CdHgCu2S4 (P3m1)

CdHgCu2S4 was built from CdHgZn2S4 (P3m1; itself made from ZnS by substitution) by replacing Zn by Cu.

How was it computed?
We optimised the atoms and lattice with plane-wave PBEsol, keeping the symmetry. For comparison we relaxed it with the machine-learned potential PET-OMat-S and r2SCAN.

Computing times, on virtual CPUs of a shared Intel Xeon (Granite Rapids) server
Method | k-points | One run
PBEsol | 11×11×3 | 1.8 min on 1 CPU
r2SCAN | 11×11×3 | 86 s on 1 CPU
HSE06 | 6×6×2 | 2.7 min on 2 CPUs
PET-OMat-S | n/a | under 1 s on 1 CPU
One run is the wall time to compute the 8-atom cell from scratch, at fixed geometry with those k-points, plus any analysis of its bands, orbitals and charges, which differs between methods.

The density of states is a broadened average over interpolated bands, and can be 20% or more from the value at the Fermi level itself. The formation energy's elemental references include the S8 molecule.

What does the calculation predict?
Method | Formation energy (eV/atom) | Volume per atom (Å³) | Bulk modulus (GPa) | Density of states at E_F (states/eV per atom)
PBEsol | −0.247 | 20.46 | n/a | 0.52
PET-OMat-S | −0.206 | 21.69 | 62 | n/a
r2SCAN | −0.325 | 21.07 | n/a | 0.53

It has no band gap in PBEsol, and the states at the Fermi level are mainly S p and Cu d.

What is known of its stability?
At 0 K, PET-OMat-S finds no imaginary vibration in a supercell of 32 atoms.

Where are the atoms?
The crystal is trigonal (P3m1). Its primitive cell in fractional coordinates:
a, b, c = 3.822, 3.822, 12.94 Å; α, β, γ = 90°, 90°, 120°
S 0.6667 0.3333 0.9341
S 0.3333 0.6667 0.436
S 0 0 0.7148
S 0 0 0.1535
Cu 0.6667 0.3333 0.7584
Cu 0 0 0.9826
Cd 0 0 0.5242
Hg 0.3333 0.6667 0.2464